K2NaP (F-43m)

This crystal was built from K2NaSb (F-43m) by replacing Sb by P.

Method
Structure relaxed by r2SCAN in the program VASP. Relaxed separately: PBEsol (Quantum ESPRESSO).

Computing times, on virtual CPUs of a shared Intel Xeon server
Method | k-points | One run
r2SCAN (VASP) | 6×6×6 | not given
PBEsol (Quantum ESPRESSO) | 6×6×6 | 2 min on 1 CPU
r2SCAN+D3(BJ) (GPAW) | 6×6×6 | not given
mBEEF (VASP) | 6×6×6 | not given
HSE06 (VASP) | 3×3×3 | not given
PBE0-1/3 (VASP) | 3×3×3 | not given
One run is the wall time to compute the 4-atom cell from scratch, at fixed geometry with those k-points, plus any analysis of its bands, orbitals and charges, which differs between methods.

The formation energy's elemental references include orthorhombic P. A mobility here is the drift mobility that phonons alone allow, with no impurities, defects or alloy disorder; a Hall mobility can be 0.6 to 2 times that. It is from the Boltzmann equation at the r2SCAN geometry, with bands fitted to a separate HSE06 run and spin–orbit coupling added. The phonons and couplings are PBEsol's, as the program for them takes no meta-GGA. The phonons are adjusted to match the speeds of sound and zone-centre vibrations of r2SCAN (VASP), and PBEsol's permittivity is lowered by a rule tuned to measured ones. In tests with r2SCAN the mobility was 0.7 to 1.2 times the highest measured one for the purest crystals (Si, Ge, GaAs and InP). Across 33 crystals this ratio was typically 1.3, as it was with PBEsol, and between 0.8 and 5 in four cases out of five. A change of under about 10% can be numerical.

Structure
The crystal is cubic, F-43m (No. 216), with a = 7.543 Å. Its sites are Na 4b (0, 0, 1/2); K 4a (0, 0, 0), 4c (1/4, 1/4, 1/4); P 4d (1/4, 1/4, 3/4).

Stability
At 0 K, r2SCAN finds no imaginary vibration at the zone centre.

Properties
Band gap (eV): r2SCAN gives 1.55, PBEsol gives 0.97
Formation energy (eV/atom): r2SCAN gives −0.344, PBEsol gives −0.221
Volume per atom (Å³): r2SCAN gives 26.83, PBEsol gives 26.47
Electron mobility at 300 K (mean over directions), in cm²/(V s): r2SCAN gives 168

In r2SCAN the gap is direct; the valence edge is mainly P p; the conduction edge is mainly P s, K s and Na s. PBE0-1/3 typically makes a semiconductor's gap 1.1 eV too wide. The hybrid PBE0-1/3 in the program VASP disagrees on the band gap, giving 2.79 eV.